BaCa2Fe6O12 (P-6)

The starting structure is that of BaCa2In6O12 (P3), with In replaced by Fe.

VASP relaxed the atoms and the lattice in PBE+U, with PBE PAW potentials (O, Ca_pv, Fe_pv, Ba_sv_GW), a 520 eV cutoff, Gaussian smearing of 0.05 eV, U = 5.3 eV on Fe d and 3×3×7 k-points along the computed cell's own vectors. r2SCAN was run once at that geometry, with no U, from the same starting spins. The spins are collinear and spin–orbit coupling is left out, so no moment has an orbital part. An atom's moment is the part within a sphere round it, so the atoms' moments needn't add up to the cell's. In a test, such moments on V to Ni lay typically 0.2 to 0.4 μB from measured ordered moments. In a test, a search of spin orders like the one below ended with antiparallel spins for three in four known antiferromagnets, and with parallel ones for seven in eight ferromagnets.

Computing times, on virtual CPUs of a shared Intel Xeon server
Method | k-points | Work | Runs | Total CPU time
PBE+U (VASP) | 3×3×7 | 1 cell of 21 atoms, relaxed | 6 | 93 min
r2SCAN (VASP) | 3×3×7 | 1 cell of 21 atoms, fixed geometry | 1 | 25 min
A total includes any relaxation, mostly from another method's geometry, and further runs for band edges, spin states, other properties or references, whose cells and meshes can differ.

The PBE+U formation energy is against the pure elements, each relaxed by the same method but with no U on Fe. It includes the fitted corrections of Wang et al. (2021) that the Materials Project uses: −0.687 eV for each O and −2.256 eV for each Fe. In a test on known compounds, such values lay typically 0.05 eV per atom from measured enthalpies, and over 0.18 in one case of ten. It doesn't show whether the crystal is stable against other compounds.

Property | Method and value
Net spin moment of the 21-atom cell | PBE+U gives 0.00 μB, r2SCAN gives 0.00 μB
Formation energy | PBE+U gives −2.154 eV/atom
Volume | PBE+U gives 11.47 Å³ per atom

In PBE+U the state given has antiparallel spins that cancel, and a gap at the computed k-points. Its spins started with sizes of 5 μB on Fe. The crystal was first relaxed from a start with parallel spins, and two other patterns of signs were then tried at that geometry. The lower lay 86 meV per atom of Fe below the first state, so it was relaxed in its turn and is the one given. The first had parallel spins, with a net moment of 30.00 μB for this cell. An order that wasn't tried may lie lower. The relaxation kept the symmetry of the atoms and their starting spins. Any distortions of under 0.02 Å were then averaged out. The crystal started in the space group P3 and ended in P-6. That change may belong to this one state at 0 K, and need not be seen in a sample.

The crystal is hexagonal, P-6 (No. 174), with a = 9.495 Å, c = 3.086 Å. These and the sites are of the conventional cell, and the computed one has 21 atoms.

Element | Site | Position | Spin moment in PBE+U (μB) | Spin moment in r2SCAN (μB)
O | 3k | 0.1249, 0.5992, 1/2 | −0.06 | −0.07
O | 3j | 0.5233, 0.1218, 0 | 0.07 | 0.08
O | 3k | 0.3207, 0.2021, 1/2 | −0.10 | −0.12
O | 3j | 0.1086, 0.2974, 0 | 0.08 | 0.11
Ca | 1f | 2/3, 1/3, 1/2 | 0.03 | 0.03
Ca | 1c | 1/3, 2/3, 0 | −0.03 | −0.03
Fe | 3k | 0.3552, 0.0063, 1/2 | 4.26 | 4.06
Fe | 3j | 0.0044, 0.6505, 0 | −4.26 | −4.06
Ba | 1b | 0, 0, 1/2 | 0.00 | 0.00